Relaxed structures: RbAgF3

One point defect at a time was put into RbAgF3: F vacancy; Rb vacancy; Ag vacancy. The perfect cell has 35 atoms. Its lattice was held, and the atoms relaxed.

RbAgF3 (Pm-3m), relaxed in r2SCAN:
{"group": "Pm-3m", "cell": {"a": 4.35}, "sites": [["Ag", "1b", 0.5, 0.5, 0.5], ["F", "3c", 0, 0.5, 0.5], ["Rb", "1a", 0, 0, 0]]}

A neutral F vacancy in RbAgF3 (Pm-3m), 35-atom cell, relaxed in r2SCAN:
34
Lattice="-2.5116 6.1521 -3.5519 2.5116 -6.1521 -7.1038 -7.5347 -3.076 -5.3279" pbc="T T T"
Rb -6.25 -3.027 -14.059
Ag -5.014 -6.165 -12.446
F -6.279 -4.614 -11.544
F -6.2 -1.582 -11.468
F -3.767 0 -10.656
F -3.793 -6.231 -10.594
Rb -3.726 -3.116 -10.619
F -1.032 -1.417 -9.915
F -1.344 -4.597 -9.728
Ag -2.487 0.014 -8.921
Ag -2.536 -6.166 -8.839
Rb -6.122 -0.093 -8.813
F -6.371 -3.174 -8.741
F -3.679 -1.556 -8.031
F -3.814 1.596 -7.997
F -3.991 -4.735 -7.845
F -8.698 0.098 -7.242
F -1.23 0.079 -7.166
Rb -1.297 -3.036 -7.141
Ag -5.023 3.076 -7.104
Ag -5.146 -3.187 -7.032
F 1.177 -4.571 -6.292
F -6.333 -1.663 -6.198
F -6.233 4.556 -6.211
F -6.175 1.496 -6.121
F -3.542 3.25 -5.368
F -3.993 -3.25 -5.288
Rb -3.767 0 -5.328
Ag -0.009 0.013 -5.313
F -1.36 -1.496 -4.535
F -1.202 1.663 -4.458
Rb 1.227 -3.125 -3.7
Ag -2.388 3.187 -3.624
Rb -1.413 0.093 -1.843

A neutral F vacancy in RbAgF3 (Pm-3m), 35-atom cell, relaxed in LDA:
34
Lattice="-2.4577 6.0201 -3.4757 2.4577 -6.0201 -6.9514 -7.373 -3.01 -5.2135" pbc="T T T"
Rb -6.112 -2.959 -13.757
Ag -4.908 -6.031 -12.179
F -6.144 -4.515 -11.296
F -6.041 -1.562 -11.215
F -3.727 -6.102 -10.365
Rb -3.645 -3.039 -10.389
F -3.687 0 -10.427
F -1 -1.345 -9.709
F -1.314 -4.456 -9.535
Ag -2.477 -6.02 -8.658
Ag -2.439 -0.001 -8.72
Rb -5.988 -0.113 -8.622
F -6.255 -3.122 -8.549
F -3.601 -1.564 -7.844
F -3.731 1.528 -7.811
F -3.915 -4.675 -7.67
F -8.491 0.112 -7.092
Rb -1.27 -2.981 -6.989
F -1.189 0.082 -7.013
Ag -4.915 3.01 -6.951
Ag -5.054 -3.156 -6.86
F 1.126 -4.458 -6.163
F -6.202 -1.632 -6.051
F -6.1 4.493 -6.091
F -6.022 1.47 -5.95
F -3.457 3.231 -5.285
Rb -3.687 0 -5.214
Ag -0.007 0.011 -5.199
F -3.916 -3.231 -5.142
F -1.351 -1.47 -4.478
F -1.171 1.632 -4.376
Rb 1.196 -3.061 -3.622
Ag -2.319 3.156 -3.567
Rb -1.385 0.113 -1.805

A neutral Rb vacancy in RbAgF3 (Pm-3m), 35-atom cell, relaxed in r2SCAN:
{"group": "R-3", "cell": {"a": 16.277, "c": 7.535}, "sites": [["Ag", "3b", 0, 0, 0.5], ["Ag", "18f", 0.0474, 0.2375, 0.167], ["F", "9e", 0, 0.5, 0], ["F", "18f", 0.0239, 0.6192, 0.3312], ["F", "18f", 0.0245, 0.1232, 0.3448], ["F", "18f", 0.0743, 0.8516, 0.9992], ["Rb", "18f", 0.0463, 0.234, 0.6737]]}

A neutral Rb vacancy in RbAgF3 (Pm-3m), 35-atom cell, relaxed in LDA:
{"group": "R-3", "cell": {"a": 15.928, "c": 7.373}, "sites": [["Ag", "3b", 0, 0, 0.5], ["Ag", "18f", 0.0474, 0.2377, 0.167], ["F", "9e", 0, 0.5, 0], ["F", "18f", 0.024, 0.6193, 0.3312], ["F", "18f", 0.0246, 0.1238, 0.3462], ["F", "18f", 0.0748, 0.8509, 0.9992], ["Rb", "18f", 0.0462, 0.2339, 0.6739]]}

A neutral Ag vacancy in RbAgF3 (Pm-3m), 35-atom cell, relaxed in r2SCAN:
{"group": "R-3", "cell": {"a": 16.277, "c": 7.535}, "sites": [["Ag", "18f", 0.0494, 0.242, 0.667], ["F", "9d", 0, 0.5, 0.5], ["F", "18f", 0.0212, 0.6176, 0.8156], ["F", "18f", 0.0278, 0.1303, 0.816], ["F", "18f", 0.0692, 0.8492, 0.4937], ["Rb", "3b", 0, 0, 0.5], ["Rb", "18f", 0.0463, 0.2235, 0.1634]]}

A neutral Ag vacancy in RbAgF3 (Pm-3m), 35-atom cell, relaxed in LDA:
{"group": "R-3", "cell": {"a": 15.928, "c": 7.373}, "sites": [["Ag", "18f", 0.0485, 0.2413, 0.6665], ["F", "9d", 0, 0.5, 0.5], ["F", "18f", 0.0221, 0.6185, 0.8186], ["F", "18f", 0.0266, 0.1281, 0.8177], ["F", "18f", 0.0712, 0.8512, 0.4953], ["Rb", "3b", 0, 0, 0.5], ["Rb", "18f", 0.0452, 0.2212, 0.1609]]}
